Crystal record: TaCr7Co4As12 (Pm)

The starting structure is that of Cr2CoP3 (Pm), with the Cr on one of its sites replaced by Ta, and P replaced by As.

Method
VASP relaxed the atoms and the lattice in PBE, with PBE PAW potentials (Cr_pv, Co, As, Ta_pv), a 520 eV cutoff, Gaussian smearing of 0.1 eV and 5×8×2 k-points along the computed cell's own vectors. The spins are collinear and spin–orbit coupling is left out, so no moment has an orbital part. An atom's moment is the part within a sphere round it, so the atoms' moments needn't add up to the cell's. In a test, such moments on V to Ni lay typically 0.2 to 0.4 μB from measured ordered moments. In a test, a search of spin orders like the one below ended with antiparallel spins for three in four known antiferromagnets, and with parallel ones for seven in eight ferromagnets.

Computing times, on virtual CPUs of a shared Intel Xeon server
Method | k-points | Work | Runs | Total CPU time
PBE (VASP) | 5×8×2 | 1 cell of 24 atoms, relaxed | 5 | 11 h
A total includes any relaxation, mostly from another method's geometry, and further runs for band edges, spin states, other properties or references, whose cells and meshes can differ.

The PBE formation energy is against the pure elements, each relaxed by the same method, and has no fitted corrections. In a test on known compounds, such values lay typically 0.05 eV per atom from measured enthalpies, and over 0.18 in one case of ten. It doesn't show whether the crystal is stable against other compounds.

Structure
The crystal is monoclinic (Pm). Its 24-atom cell in extended XYZ format, in Å:
24
Lattice="5.571 0 -0.001 0 3.5008 0 -0.0064 0 18.4541" pbc="T T T"
Cr 0 0 7.325
Cr 0.043 0 1.231
Cr 2.793 1.75 16.62
Cr 2.758 1.75 4.278
Cr 0.017 1.75 17.19
Cr 5.565 1.75 11.16
Cr 5.558 1.75 4.857
Co 2.842 0 14.252
Co 2.732 0 7.991
Co 2.805 0 1.802
Co 0.06 0 13.624
As 3.932 0 17.946
As 3.953 0 12.006
As 3.905 0 5.615
As 1.129 0 15.866
As 0.983 0 9.632
As 1.144 0 3.513
As 1.654 1.75 12.997
As 1.673 1.75 6.618
As 1.725 1.75 0.478
As 4.479 1.75 14.876
As 4.347 1.75 8.567
As 4.373 1.75 2.502
Ta 2.734 1.75 10.493

Spin moments in μB, in the same order of atoms:
PBE: 1.94 2.28 2.11 2.18 1.68 2.44 2.10 0.18 0.36 0.37 0.04 −0.11 −0.04 −0.11 −0.08 −0.05 −0.10 −0.04 −0.10 −0.10 −0.05 −0.06 −0.10 0.05

Results
Property | Method and value
Net spin moment of the 24-atom cell | PBE gives 15.23 μB
Formation energy | PBE gives −0.206 eV/atom
Volume | PBE gives 15.00 Å³ per atom

In PBE the state given has parallel spins, and no gap or one of under 0.1 eV. Its spins started with sizes of 3 μB on Cr and 2.5 μB on Co. The crystal was first relaxed from a start with parallel spins, and two other patterns of signs were then tried at that geometry. The first state is the one given. The nearest other had antiparallel spins that don't cancel, with a net moment of 10.27 μB for this cell, and lay 10 meV per atom of Co or Cr above it. So small a difference leaves the true order open. The relaxation kept the symmetry of the atoms and their starting spins. Any distortions of under 0.02 Å were then averaged out.